Computed properties of TiNi3Si4 (Pmc21)

The starting structure is that of NiSi (Pnma), with 1/4 of the Ni replaced by Ti in one ordered arrangement.

Method
We optimised the atoms and lattice with plane-wave r2SCAN in our DFT code, keeping the symmetry. For comparison we relaxed it with PBEsol (our DFT code), the machine-learned potential PET-OMat-S and the hybrid HISS (our DFT code).

Computing times, on virtual CPUs of a shared AMD EPYC server
Method | k-points | One run
r2SCAN (our DFT code) | 11×3×6 | 2.6 min on 1 CPU
r2SCAN (VASP) | 11×3×6 | not given
PBEsol (our DFT code) | 11×3×6 | 1.7 min on 1 CPU
TM (VASP) | 11×3×6 | not given
r2SCAN (our DFT code, second run) | 11×3×6 | 1.7 min on 1 CPU
HISS (our DFT code) | 10×3×6 | 89 s on 8 CPUs
HSE06 (our DFT code) | 10×3×6 | 1.9 min on 8 CPUs
PET-OMat-S | n/a | under 1 s on 1 CPU
PBEsol+DMFT (w2dynamics) | 12×6×4 | not given
One run is the wall time to compute the 16-atom cell from scratch, at fixed geometry with those k-points, plus any analysis of its bands, orbitals and charges, which differs between methods. DMFT's k-points and times are for primitive cells, which can have fewer atoms, and one run covers its bands and all the iterations of its loop.

The properties listed below are for a state with no moment on Ni. HISS tends to make a metal's bands too wide and its moments too large, so a GGA is often nearer to measurement. HISS is a doubly range-separated hybrid on PBE, with exact exchange only at middle range. The density of states is a broadened average over interpolated bands, and can be 20% or more from the value at the Fermi level itself. The k-mesh alone can make changes of about 3% in the density of states, so its trend here is hardly resolved.

Structure
The crystal is orthorhombic (Pmc21). Its primitive cell in extended XYZ format, in Å:
16
Lattice="2.9205 0 0 0 12.3704 0 0 0 5.6087" pbc="T T T"
Si 0 2.162 1.004
Si 1.46 1.548 4.614
Si 0 4.354 3.833
Si 1.46 10.823 1.81
Si 0 8.017 1.029
Si 1.46 7.274 4.594
Si 0 10.209 3.809
Si 1.46 5.096 1.79
Ti 0 0.353 2.816
Ti 0 12.017 0.012
Ni 1.46 2.903 2.751
Ni 1.46 3.685 5.594
Ni 1.46 8.685 2.79
Ni 0 6.529 2.836
Ni 1.46 9.467 5.555
Ni 0 5.841 0.032

Properties
Formation energy (eV/atom): r2SCAN gives −0.438, PBEsol gives −0.547, PET-OMat-S gives −0.455
Bulk modulus (GPa): PET-OMat-S gives 150
Density of states within 0.4 eV of E_F (states/eV per atom): r2SCAN gives 0.40, PBEsol gives 0.44, HISS gives 0.27

Stability
At 0 K, PBEsol finds it unstable, with imaginary vibration at the zone centre (down to 59i cm⁻¹).